Relaxed structures: ZrTiI8

In ZrTiI8, every Zr atom was replaced by Nb or Hf. Each began in the structure of ZrTiI8, and the atoms and the lattice relaxed within its symmetry.

ZrTiI8 (C2), relaxed in PBE+D3(BJ) (VASP):
{"group": "C2", "cell": {"a": 13.303, "b": 8.156, "c": 6.939, "beta": 90.38}, "sites": [["I", "4c", 0.119, 0.6195, 0.6767], ["I", "4c", 0.1193, 0.3877, 0.1627], ["I", "4c", 0.1236, 0.8666, 0.1547], ["I", "4c", 0.1327, 0.1241, 0.6532], ["Ti", "2a", 0, 0.6612, 0], ["Zr", "2b", 0, 0.3429, 0.5]]}
